Crystal record: BaSrAu2Si4P6 (Pm)

This crystal was modelled from BaCuSi2P3 (P21/m) by replacing Cu by Au, then replacing 50% of the Ba by Sr in an ordered pattern.

Our DFT code relaxed the cell in HSE06, with our DFT code's soft PAW datasets, plane waves to 420 eV, Gaussian smearing of 0.02 eV. A copy was also relaxed with r2SCAN (our DFT code) and the machine-learned potential SevenNet-0.

Computing times, on virtual CPUs of a shared AMD EPYC server
Method | k-points | One run
HSE06 (our DFT code) | 6×2×4 | 2.3 min on 2 CPUs
r2SCAN (our DFT code) | 6×2×4 | 1.8 min on 1 CPU
r2SCAN+D3(BJ) (VASP) | 6×2×4 | not given
MS0 (VASP) | 6×2×4 | not given
HISS (our DFT code) | 5×2×3 | 2.2 min on 2 CPUs
SevenNet-0 | n/a | under 1 s on 1 CPU
One run is the wall time to compute the 14-atom cell from scratch, at fixed geometry with those k-points, plus any analysis of its bands, orbitals and charges, which differs between methods. Semilocal runs correct the energies, forces and stresses of HISS (our DFT code) for a coarse k-mesh, and a single run's time leaves them out.

The formation energy's elemental references include orthorhombic P.

Monoclinic, Pm (No. 6), with a = 4.696 Å, b = 10.423 Å, c = 6.881 Å, β = 107.4°
Si 2c (0.710, 0.3063, 0.482), 2c (0.296, 0.1921, 0.522)
P 1a (0.512, 0, 0.619), 1b (0.496, 1/2, 0.388), 2c (0.119, 0.2864, 0.759), 2c (0.888, 0.2111, 0.245)
Au 1a (0.744, 0, 0.328), 1b (0.245, 1/2, 0.657)
Sr 1a (0.119, 0, 0.955)
Ba 1b (0.859, 1/2, 0.036)

At 0 K, HSE06 finds no imaginary vibration at the zone centre.

Property | Method and value
Band gap (eV) | HSE06 gives 1.32, r2SCAN gives 1.03
Formation energy (eV/atom) | HSE06 gives −0.510, r2SCAN gives −0.535, SevenNet-0 gives −0.500
Volume per atom (Å³) | HSE06 gives 22.95, r2SCAN gives 23.00, SevenNet-0 gives 23.83
Bulk modulus (GPa) | SevenNet-0 gives 32
Harmonic-mean electron mass (m_e) | r2SCAN gives 0.609
Harmonic-mean hole mass (m_e) | r2SCAN gives 0.40

In HSE06 the gap is indirect. PBEsol in our DFT code disagrees on the band gap, giving 0.65 eV.